BaMgAg2Nb2O8 (P-3)

BaMgAg2Nb2O8 was modelled from BaMgAg2V2O8 (P-3) by replacing V by Nb.

Structure relaxed by HSE06 in the program VASP. Also run on that structure: LAK (VASP). Relaxed separately: r2SCAN (VASP) and the machine-learned potential MACE-MPA-0.

Computing times, on virtual CPUs of a shared Intel Xeon server
Method | k-points | One run
HSE06 (VASP) | 3×3×2 | 7.3 min on 16 CPUs
r2SCAN (VASP) | 5×5×4 | 4 min on 2 CPUs
LAK (VASP) | 5×5×4 | 9.2 min on 1 CPU
TM (VASP) | 5×5×4 | 67 min on 1 CPU
N12-SX (VASP) | 3×3×2 | 4.2 min on 16 CPUs
MACE-MPA-0 | n/a | under 1 s on 1 CPU
One run is the wall time to compute the 14-atom cell from scratch, at fixed geometry with those k-points, plus any analysis of its bands, orbitals and charges, which differs between methods. Semilocal runs correct the energies, forces and stresses of HSE06 (VASP) for a coarse k-mesh, and a single run's time leaves them out.

The HSE06 k-mesh is coarse, which can put its gap about 0.05 eV off.

The crystal is trigonal (P-3). Its primitive cell in fractional coordinates:
a, b, c = 5.692, 5.692, 7.365 Å; α, β, γ = 90°, 90°, 120°
O 0.3333 0.6667 0.988
O 0.6667 0.3333 0.012
O 0.0701 0.3193 0.6749
O 0.9299 0.6807 0.3251
O 0.6807 0.7509 0.6749
O 0.3193 0.2491 0.3251
O 0.2491 0.9299 0.6749
O 0.7509 0.0701 0.3251
Mg 0 0 0.5
Nb 0.3333 0.6667 0.7436
Nb 0.6667 0.3333 0.2564
Ag 0.3333 0.6667 0.3092
Ag 0.6667 0.3333 0.6908
Ba 0 0 0

Ba has 6 O at 2.91 Å; Mg has 6 O at 2.10 Å; Nb has 4 O at 1.80 to 1.86 Å.

At 0 K, MACE-MPA-0 finds it unstable, with imaginary vibration at the zone centre (down to 44i cm⁻¹).

Band gap (eV): HSE06 gives 3.99, r2SCAN gives 2.89, LAK gives 3.09
Formation energy (eV/atom): HSE06 gives −2.308, r2SCAN gives −2.442
Volume per atom (Å³): HSE06 gives 14.76, r2SCAN gives 14.60, MACE-MPA-0 gives 15.32
Bulk modulus (GPa): MACE-MPA-0 gives 76
Harmonic-mean electron mass (m_e): HSE06 gives 0.562, r2SCAN gives 0.592, LAK gives 0.588

In HSE06 the gap is indirect; the conduction edge is mainly Ag s and O s.